Tetragonal Sc8SnBi3 from first principles

Sc8SnBi3 was built from Sc2Sb (P4/nmm) by replacing Sb by Sn, then replacing 75% of the Sn by Bi in an ordered pattern.

VASP relaxed the cell in r2SCAN, with PBE PAW potentials (Sc_sv, Sn_d, Bi_d), a 450 eV cutoff, Gaussian smearing of 0.1 eV. That geometry also served for GAM (VASP). A copy was also relaxed with PBEsol (VASP) and the machine-learned potential MACE-MPA-0.

Computing times, on virtual CPUs of a shared AMD EPYC server
Method | k-points | One run
r2SCAN (VASP) | 6×6×6 | 2.8 min on 12 CPUs
PBEsol (VASP) | 6×6×6 | 3.8 min on 4 CPUs
GAM (VASP) | 6×6×6 | 7.8 min on 2 CPUs
MACE-MPA-0 | n/a | under 1 s on 1 CPU
One run is the wall time to compute the 12-atom cell from scratch, at fixed geometry with those k-points, plus any analysis of its bands, orbitals and charges, which differs between methods.

GAM is a nonseparable gradient functional of the Minnesota family, made for molecules, including those with transition metals. The density of states is a broadened average over interpolated bands, and can be 20% or more from the value at the Fermi level itself.

Method | Formation energy (eV/atom) | Volume per atom (Å³) | Bulk modulus (GPa) | Density of states within 0.4 eV of E_F (states/eV per atom)
r2SCAN | −0.673 | 24.36 | n/a | 0.80
PBEsol | −0.625 | 23.56 | n/a | 0.87
MACE-MPA-0 | −0.546 | 24.51 | 56 | n/a
GAM | n/a | n/a | n/a | 0.89

It has no band gap in r2SCAN, and the states at the Fermi level are mainly Sc d.

At 0 K, MACE-MPA-0 finds no imaginary vibration in a supercell of 48 atoms. Its r2SCAN energy of mixing from Sc2Sn and Sc2Bi in the P4/nmm structure is −7 meV/atom.

The crystal is tetragonal (I4mm). Its primitive cell in POSCAR format:
Sc8SnBi3
1.0
-4.2902 4.2902 0
-4.2902 -4.2902 0
4.2902 0 7.9407
Sc Bi Sn
8 3 1
Direct
0.0001 0.0031 0.0032
0.5031 0.5001 0.0032
0.0001 0.5001 0.0032
0.5031 0.0031 0.0032
0.9176 0.9176 0.3351
0.4176 0.4176 0.3351
0.5814 0.0814 0.6627
0.0776 0.5776 0.6553
0.1081 0.1081 0.7163
0.6081 0.6081 0.7163
0.3925 0.8925 0.285
0.8907 0.3907 0.2815